Relaxed structures: TiMnIrSn

In TiMnIrSn, every Ti atom was replaced by Zr or Hf. Each began in the structure of TiMnIrSn, and the atoms and the lattice relaxed within its symmetry.

TiMnIrSn (F-43m), relaxed in PBEsol (VASP):
{"group": "F-43m", "cell": {"a": 6.161}, "sites": [["Ir", "4d", 0.25, 0.25, 0.75], ["Mn", "4c", 0.25, 0.25, 0.25], ["Sn", "4b", 0, 0, 0.5], ["Ti", "4a", 0, 0, 0]]}

TiMnIrSn (F-43m), relaxed in LDA (GPAW):
{"group": "F-43m", "cell": {"a": 6.108}, "sites": [["Ir", "4d", 0.25, 0.25, 0.75], ["Mn", "4c", 0.25, 0.25, 0.25], ["Sn", "4b", 0, 0, 0.5], ["Ti", "4a", 0, 0, 0]]}

TiMnIrSn (F-43m), relaxed in SCAN (GPAW):
{"group": "F-43m", "cell": {"a": 6.168}, "sites": [["Ir", "4d", 0.25, 0.25, 0.75], ["Mn", "4c", 0.25, 0.25, 0.25], ["Sn", "4b", 0, 0, 0.5], ["Ti", "4a", 0, 0, 0]]}

TiMnIrSn (F-43m), relaxed in PBE0 (VASP):
{"group": "F-43m", "cell": {"a": 6.184}, "sites": [["Ir", "4d", 0.25, 0.25, 0.75], ["Mn", "4c", 0.25, 0.25, 0.25], ["Sn", "4b", 0, 0, 0.5], ["Ti", "4a", 0, 0, 0]]}

TiMnIrSn (F-43m), relaxed in HSE06 (VASP):
{"group": "F-43m", "cell": {"a": 6.185}, "sites": [["Ir", "4d", 0.25, 0.25, 0.75], ["Mn", "4c", 0.25, 0.25, 0.25], ["Sn", "4b", 0, 0, 0.5], ["Ti", "4a", 0, 0, 0]]}

TiMnIrSn (F-43m), relaxed in BLYP (SIESTA):
{"group": "F-43m", "cell": {"a": 6.34}, "sites": [["Ir", "4d", 0.25, 0.25, 0.75], ["Mn", "4c", 0.25, 0.25, 0.25], ["Sn", "4b", 0, 0, 0.5], ["Ti", "4a", 0, 0, 0]]}

HfMnIrSn (F-43m), relaxed in PBEsol (VASP):
{"group": "F-43m", "cell": {"a": 6.316}, "sites": [["Hf", "4a", 0, 0, 0], ["Ir", "4d", 0.25, 0.25, 0.75], ["Mn", "4c", 0.25, 0.25, 0.25], ["Sn", "4b", 0, 0, 0.5]]}

HfMnIrSn (F-43m), relaxed in LDA (GPAW):
{"group": "F-43m", "cell": {"a": 6.268}, "sites": [["Hf", "4a", 0, 0, 0], ["Ir", "4d", 0.25, 0.25, 0.75], ["Mn", "4c", 0.25, 0.25, 0.25], ["Sn", "4b", 0, 0, 0.5]]}

HfMnIrSn (F-43m), relaxed in SCAN (GPAW):
{"group": "F-43m", "cell": {"a": 6.323}, "sites": [["Hf", "4a", 0, 0, 0], ["Ir", "4d", 0.25, 0.25, 0.75], ["Mn", "4c", 0.25, 0.25, 0.25], ["Sn", "4b", 0, 0, 0.5]]}

HfMnIrSn (F-43m), relaxed in PBE0 (VASP):
{"group": "F-43m", "cell": {"a": 6.347}, "sites": [["Hf", "4a", 0, 0, 0], ["Ir", "4d", 0.25, 0.25, 0.75], ["Mn", "4c", 0.25, 0.25, 0.25], ["Sn", "4b", 0, 0, 0.5]]}

HfMnIrSn (F-43m), relaxed in HSE06 (VASP):
{"group": "F-43m", "cell": {"a": 6.347}, "sites": [["Hf", "4a", 0, 0, 0], ["Ir", "4d", 0.25, 0.25, 0.75], ["Mn", "4c", 0.25, 0.25, 0.25], ["Sn", "4b", 0, 0, 0.5]]}

HfMnIrSn (F-43m), relaxed in BLYP (SIESTA):
{"group": "F-43m", "cell": {"a": 6.501}, "sites": [["Hf", "4a", 0, 0, 0], ["Ir", "4d", 0.25, 0.25, 0.75], ["Mn", "4c", 0.25, 0.25, 0.25], ["Sn", "4b", 0, 0, 0.5]]}

ZrMnIrSn (F-43m), held on the lattice of TiMnIrSn, spin-polarized, relaxed in r2SCAN (VASP):
{"group": "F-43m", "cell": {"a": 6.202}, "sites": [["Ir", "4d", 0.25, 0.25, 0.75], ["Mn", "4c", 0.25, 0.25, 0.25], ["Sn", "4b", 0, 0, 0.5], ["Zr", "4a", 0, 0, 0]]}

ZrMnIrSn (F-43m), held on the lattice of TiMnIrSn, spin-polarized, relaxed in PBEsol (VASP) (doubtful):
{"group": "F-43m", "cell": {"a": 6.161}, "sites": [["Ir", "4d", 0.25, 0.25, 0.75], ["Mn", "4c", 0.25, 0.25, 0.25], ["Sn", "4b", 0, 0, 0.5], ["Zr", "4a", 0, 0, 0]]}

ZrMnIrSn (F-43m), held on the lattice of TiMnIrSn, spin-polarized, relaxed in LDA (GPAW) (doubtful):
{"group": "F-43m", "cell": {"a": 6.108}, "sites": [["Ir", "4d", 0.25, 0.25, 0.75], ["Mn", "4c", 0.25, 0.25, 0.25], ["Sn", "4b", 0, 0, 0.5], ["Zr", "4a", 0, 0, 0]]}

ZrMnIrSn (F-43m), held on the lattice of TiMnIrSn, spin-polarized, relaxed in SCAN (GPAW) (doubtful):
{"group": "F-43m", "cell": {"a": 6.168}, "sites": [["Ir", "4d", 0.25, 0.25, 0.75], ["Mn", "4c", 0.25, 0.25, 0.25], ["Sn", "4b", 0, 0, 0.5], ["Zr", "4a", 0, 0, 0]]}
